Relaxed structures: Y3PSb2

Films of Y3PSb2 with (100) faces were cut to different thicknesses. Each has the bulk's composition, and bare surfaces. Indices refer to the conventional cell of the ordered crystal (I4/mmm). On the cubic axes of the simpler crystal in which P and Sb aren't told apart, (100) is of the type {110}. The in-plane lattice was held at the bulk's, and all atoms relaxed.

The (100) surface of Y3PSb2 (I4/mmm), 4.2 Å film, relaxed in r2SCAN:
12
Lattice="4.2816 0 0 0 18.0732 0 0 0 15.1087" pbc="T T F"
Sb 2.141 5.943 6.127
Sb 2.141 12.13 6.127
Y 2.141 9.037 6.658
P 2.141 0 6.843
Y 2.141 2.875 6.961
Y 2.141 15.198 6.961
Y 0 6.162 8.147
Y 0 11.911 8.147
P 0 9.037 8.266
Y 0 0 8.451
Sb 0 3.094 8.982
Sb 0 14.98 8.982

The (100) surface of Y3PSb2 (I4/mmm), 4.2 Å film, relaxed in PBEsol:
12
Lattice="4.2168 0 0 0 17.8176 0 0 0 15.1087" pbc="T T F"
Sb 2.108 5.854 6.132
Sb 2.108 11.963 6.132
Y 2.108 8.909 6.639
P 2.108 0 6.855
Y 2.108 2.831 6.947
Y 2.108 14.987 6.947
Y 0 6.078 8.162
Y 0 11.739 8.162
P 0 8.909 8.253
Y 0 0 8.47
Sb 0 3.055 8.977
Sb 0 14.763 8.977

The (100) surface of Y3PSb2 (I4/mmm), 6.3 Å film, relaxed in r2SCAN:
18
Lattice="4.2816 0 0 0 18.0732 0 0 0 17.2174" pbc="T T F"
Sb 2.141 5.989 6.262
Sb 2.141 12.084 6.262
P 2.141 0 6.599
Y 2.141 2.757 6.576
Y 2.141 15.317 6.576
Y 2.141 9.037 6.773
Y 0 0 8.609
Sb 0 3.062 8.609
Y 0 6.132 8.609
P 0 9.037 8.609
Y 0 11.941 8.609
Sb 0 15.011 8.609
Y 2.141 9.037 10.444
P 2.141 0 10.619
Y 2.141 2.757 10.641
Y 2.141 15.317 10.641
Sb 2.141 5.989 10.955
Sb 2.141 12.084 10.955

The (100) surface of Y3PSb2 (I4/mmm), 6.3 Å film, relaxed in PBEsol:
18
Lattice="4.2168 0 0 0 17.8176 0 0 0 17.2174" pbc="T T F"
Sb 2.108 5.895 6.27
Sb 2.108 11.922 6.27
P 2.108 0 6.623
Y 2.108 2.716 6.586
Y 2.108 15.102 6.586
Y 2.108 8.909 6.797
Y 0 0 8.609
Sb 0 3.034 8.609
Y 0 6.058 8.609
P 0 8.909 8.609
Y 0 11.76 8.609
Sb 0 14.784 8.609
Y 2.108 8.909 10.42
P 2.108 0 10.595
Y 2.108 2.716 10.631
Y 2.108 15.102 10.631
Sb 2.108 5.895 10.947
Sb 2.108 11.922 10.947

The (100) surface of Y3PSb2 (I4/mmm), 8.4 Å film, relaxed in r2SCAN:
24
Lattice="4.2816 0 0 0 18.0732 0 0 0 19.3261" pbc="T T F"
Sb 2.141 5.972 6.145
Sb 2.141 12.101 6.145
Y 2.141 2.802 6.716
Y 2.141 15.271 6.716
P 2.141 0 6.757
Y 2.141 9.037 6.757
Y 0 6.145 8.325
Y 0 11.928 8.325
P 0 9.037 8.487
Y 0 0 8.588
Sb 0 3.045 8.718
Sb 0 15.028 8.718
Sb 2.141 5.992 10.608
Sb 2.141 12.082 10.608
Y 2.141 9.037 10.738
P 2.141 0 10.839
Y 2.141 2.891 11.001
Y 2.141 15.182 11.001
Y 0 0 12.569
Y 0 6.234 12.61
P 0 9.037 12.569
Y 0 11.839 12.61
Sb 0 3.065 13.181
Sb 0 15.009 13.181

The (100) surface of Y3PSb2 (I4/mmm), 8.4 Å film, relaxed in PBEsol:
24
Lattice="4.2168 0 0 0 17.8176 0 0 0 19.3261" pbc="T T F"
Sb 2.108 5.883 6.151
Sb 2.108 11.935 6.151
Y 2.108 2.753 6.746
Y 2.108 15.064 6.746
P 2.108 0 6.797
Y 2.108 8.909 6.804
Y 0 6.07 8.361
Y 0 11.747 8.361
P 0 8.909 8.532
Y 0 0 8.632
Sb 0 3.016 8.746
Sb 0 14.802 8.746
Sb 2.108 5.893 10.58
Sb 2.108 11.925 10.58
Y 2.108 8.909 10.694
P 2.108 0 10.794
Y 2.108 2.839 10.965
Y 2.108 14.979 10.965
Y 0 0 12.522
P 0 8.909 12.529
Y 0 6.155 12.58
Y 0 11.662 12.58
Sb 0 3.026 13.175
Sb 0 14.792 13.175

The (100) surface of Y3PSb2 (I4/mmm), 10.5 Å film, relaxed in r2SCAN:
30
Lattice="4.2816 0 0 0 18.0732 0 0 0 21.4347" pbc="T T F"
Sb 2.141 6.011 6.161
Sb 2.141 12.062 6.161
P 2.141 0 6.635
Y 2.141 2.765 6.575
Y 2.141 15.308 6.575
Y 2.141 9.037 6.849
Y 0 6.153 8.483
Y 0 11.92 8.483
Y 0 0 8.589
Sb 0 3.057 8.565
P 0 9.037 8.639
Sb 0 15.016 8.565
P 2.141 0 10.717
Y 2.141 2.814 10.717
Sb 2.141 5.988 10.717
Y 2.141 9.037 10.717
Sb 2.141 12.086 10.717
Y 2.141 15.259 10.717
Y 0 0 12.845
P 0 9.037 12.795
Sb 0 3.057 12.869
Sb 0 15.016 12.869
Y 0 6.153 12.951
Y 0 11.92 12.951
Y 2.141 9.037 14.586
P 2.141 0 14.8
Y 2.141 2.765 14.86
Y 2.141 15.308 14.86
Sb 2.141 6.011 15.274
Sb 2.141 12.062 15.274

The (100) surface of Y3PSb2 (I4/mmm), 10.5 Å film, relaxed in PBEsol:
30
Lattice="4.2168 0 0 0 17.8176 0 0 0 21.4347" pbc="T T F"
Sb 2.108 5.916 6.19
Sb 2.108 11.901 6.19
Y 2.108 2.72 6.614
Y 2.108 15.097 6.614
P 2.108 0 6.689
Y 2.108 8.909 6.915
Y 0 6.076 8.528
Y 0 11.742 8.528
Y 0 0 8.64
Sb 0 3.028 8.596
Sb 0 14.79 8.596
P 0 8.909 8.687
P 2.108 0 10.717
Y 2.108 2.775 10.717
Sb 2.108 5.891 10.717
Y 2.108 8.909 10.717
Sb 2.108 11.927 10.717
Y 2.108 15.043 10.717
P 0 8.909 12.747
Y 0 0 12.795
Sb 0 3.028 12.839
Sb 0 14.79 12.839
Y 0 6.076 12.907
Y 0 11.742 12.907
Y 2.108 8.909 14.52
P 2.108 0 14.746
Y 2.108 2.72 14.821
Y 2.108 15.097 14.821
Sb 2.108 5.916 15.244
Sb 2.108 11.901 15.244
